Relaxed structures: ScCoFeGe2

In ScCoFeGe2, one Fe atom in 5 was replaced by Ni or Zn. All runs used one cell of 25 atoms, in which the atoms and the lattice relaxed.

ScCoFeGe2 (I-4m2), relaxed in r2SCAN+rVV10:
{"group": "I-4m2", "cell": {"a": 3.873, "c": 9.692}, "sites": [["Co", "2d", 0, 0.5, 0.75], ["Fe", "2c", 0, 0.5, 0.25], ["Ge", "4e", 0, 0, 0.3732], ["Sc", "2a", 0, 0, 0]]}

ScCoFeGe2 (I-4m2), relaxed in HSE06:
{"group": "I-4m2", "cell": {"a": 3.914, "c": 9.506}, "sites": [["Co", "2d", 0, 0.5, 0.75], ["Fe", "2c", 0, 0.5, 0.25], ["Ge", "4e", 0, 0, 0.3693], ["Sc", "2a", 0, 0, 0]]}

ScCoFeGe2 (I-4m2), relaxed in HISS:
{"group": "I-4m2", "cell": {"a": 3.921, "c": 9.35}, "sites": [["Co", "2d", 0, 0.5, 0.75], ["Fe", "2c", 0, 0.5, 0.25], ["Ge", "4e", 0, 0, 0.3675], ["Sc", "2a", 0, 0, 0]]}

Ni substituting for Fe in ScCoFeGe2 (I-4m2), 1 in 5, relaxed in r2SCAN:
{"group": "I-4", "cell": {"a": 8.633, "c": 9.83}, "sites": [["Co", "2c", 0, 0.5, 0.25], ["Co", "8g", 0.0985, 0.2034, 0.7496], ["Fe", "8g", 0.0988, 0.1987, 0.2488], ["Ge", "4e", 0, 0, 0.3741], ["Ge", "8g", 0.1013, 0.7028, 0.8768], ["Ge", "8g", 0.1021, 0.6998, 0.1274], ["Ni", "2d", 0, 0.5, 0.75], ["Sc", "2a", 0, 0, 0], ["Sc", "8g", 0.1002, 0.7007, 0.4953]]}

Ni substituting for Fe in ScCoFeGe2 (I-4m2), 1 in 5, relaxed in PBEsol:
{"group": "I-4", "cell": {"a": 8.571, "c": 9.832}, "sites": [["Co", "2c", 0, 0.5, 0.25], ["Co", "8g", 0.0987, 0.2029, 0.7496], ["Fe", "8g", 0.0989, 0.1987, 0.2487], ["Ge", "4e", 0, 0, 0.3751], ["Ge", "8g", 0.1011, 0.7024, 0.8775], ["Ge", "8g", 0.102, 0.6997, 0.1262], ["Ni", "2d", 0, 0.5, 0.75], ["Sc", "2a", 0, 0, 0], ["Sc", "8g", 0.1001, 0.7006, 0.4963]]}

Ni substituting for Fe in ScCoFeGe2 (I-4m2), 1 in 5, relaxed in r2SCAN+rVV10:
{"group": "I-4", "cell": {"a": 8.604, "c": 9.805}, "sites": [["Co", "2c", 0, 0.5, 0.25], ["Co", "8g", 0.0985, 0.2034, 0.7496], ["Fe", "8g", 0.0989, 0.1987, 0.2488], ["Ge", "4e", 0, 0, 0.3744], ["Ge", "8g", 0.1012, 0.7027, 0.8771], ["Ge", "8g", 0.102, 0.6998, 0.1271], ["Ni", "2d", 0, 0.5, 0.75], ["Sc", "2a", 0, 0, 0], ["Sc", "8g", 0.1002, 0.7006, 0.4956]]}

Ni substituting for Fe in ScCoFeGe2 (I-4m2), 1 in 5, relaxed in HSE06:
{"group": "I-4", "cell": {"a": 8.688, "c": 9.645}, "sites": [["Co", "2c", 0, 0.5, 0.25], ["Co", "8g", 0.0982, 0.2046, 0.7492], ["Fe", "8g", 0.0987, 0.1985, 0.2493], ["Ge", "4e", 0, 0, 0.371], ["Ge", "8g", 0.1015, 0.7041, 0.8749], ["Ge", "8g", 0.1021, 0.7002, 0.1309], ["Ni", "2d", 0, 0.5, 0.75], ["Sc", "2a", 0, 0, 0], ["Sc", "8g", 0.1008, 0.7018, 0.4918]]}

Ni substituting for Fe in ScCoFeGe2 (I-4m2), 1 in 5, relaxed in HISS:
{"group": "I-4", "cell": {"a": 8.698, "c": 9.498}, "sites": [["Co", "2c", 0, 0.5, 0.25], ["Co", "8g", 0.0981, 0.2049, 0.7492], ["Fe", "8g", 0.0986, 0.1986, 0.2495], ["Ge", "4e", 0, 0, 0.3695], ["Ge", "8g", 0.1015, 0.7044, 0.8736], ["Ge", "8g", 0.1019, 0.7003, 0.1322], ["Ni", "2d", 0, 0.5, 0.75], ["Sc", "2a", 0, 0, 0], ["Sc", "8g", 0.1013, 0.7027, 0.4906]]}

Zn substituting for Fe in ScCoFeGe2 (I-4m2), 1 in 5, relaxed in r2SCAN:
{"group": "I-4", "cell": {"a": 8.665, "c": 9.889}, "sites": [["Co", "2c", 0, 0.5, 0.25], ["Co", "8g", 0.0971, 0.2043, 0.7477], ["Fe", "8g", 0.0995, 0.1984, 0.2499], ["Ge", "4e", 0, 0, 0.3744], ["Ge", "8g", 0.1022, 0.7015, 0.1299], ["Ge", "8g", 0.1038, 0.7098, 0.8822], ["Sc", "2a", 0, 0, 0], ["Sc", "8g", 0.0993, 0.7025, 0.4893], ["Zn", "2d", 0, 0.5, 0.75]]}

Zn substituting for Fe in ScCoFeGe2 (I-4m2), 1 in 5, relaxed in PBEsol:
{"group": "I-4", "cell": {"a": 8.597, "c": 9.9}, "sites": [["Co", "2c", 0, 0.5, 0.25], ["Co", "8g", 0.0968, 0.2049, 0.7473], ["Fe", "8g", 0.0997, 0.198, 0.25], ["Ge", "4e", 0, 0, 0.3756], ["Ge", "8g", 0.1022, 0.7019, 0.1293], ["Ge", "8g", 0.1036, 0.7098, 0.8835], ["Sc", "2a", 0, 0, 0], ["Sc", "8g", 0.0991, 0.7021, 0.4904], ["Zn", "2d", 0, 0.5, 0.75]]}

Zn substituting for Fe in ScCoFeGe2 (I-4m2), 1 in 5, relaxed in r2SCAN+rVV10:
{"group": "I-4", "cell": {"a": 8.632, "c": 9.872}, "sites": [["Co", "2c", 0, 0.5, 0.25], ["Co", "8g", 0.0971, 0.2045, 0.7477], ["Fe", "8g", 0.0995, 0.1982, 0.2499], ["Ge", "4e", 0, 0, 0.3748], ["Ge", "8g", 0.1022, 0.7015, 0.1296], ["Ge", "8g", 0.1038, 0.7098, 0.8826], ["Sc", "2a", 0, 0, 0], ["Sc", "8g", 0.0993, 0.7022, 0.4899], ["Zn", "2d", 0, 0.5, 0.75]]}

Zn substituting for Fe in ScCoFeGe2 (I-4m2), 1 in 5, relaxed in HSE06:
{"group": "I-4", "cell": {"a": 8.744, "c": 9.668}, "sites": [["Co", "2c", 0, 0.5, 0.25], ["Co", "8g", 0.0981, 0.2031, 0.7486], ["Fe", "8g", 0.0996, 0.1991, 0.2511], ["Ge", "4e", 0, 0, 0.3708], ["Ge", "8g", 0.101, 0.7014, 0.1325], ["Ge", "8g", 0.1043, 0.7111, 0.8788], ["Sc", "2a", 0, 0, 0], ["Sc", "8g", 0.1002, 0.7047, 0.4873], ["Zn", "2d", 0, 0.5, 0.75]]}

Zn substituting for Fe in ScCoFeGe2 (I-4m2), 1 in 5, relaxed in HISS:
{"group": "I-4", "cell": {"a": 8.666, "c": 9.703}, "sites": [["Co", "2c", 0, 0.5, 0.25], ["Co", "8g", 0.0967, 0.2088, 0.748], ["Fe", "8g", 0.0967, 0.1975, 0.2504], ["Ge", "4e", 0, 0, 0.3711], ["Ge", "8g", 0.1038, 0.701, 0.1337], ["Ge", "8g", 0.1056, 0.715, 0.8826], ["Sc", "2a", 0, 0, 0], ["Sc", "8g", 0.1003, 0.7041, 0.4829], ["Zn", "2d", 0, 0.5, 0.75]]}
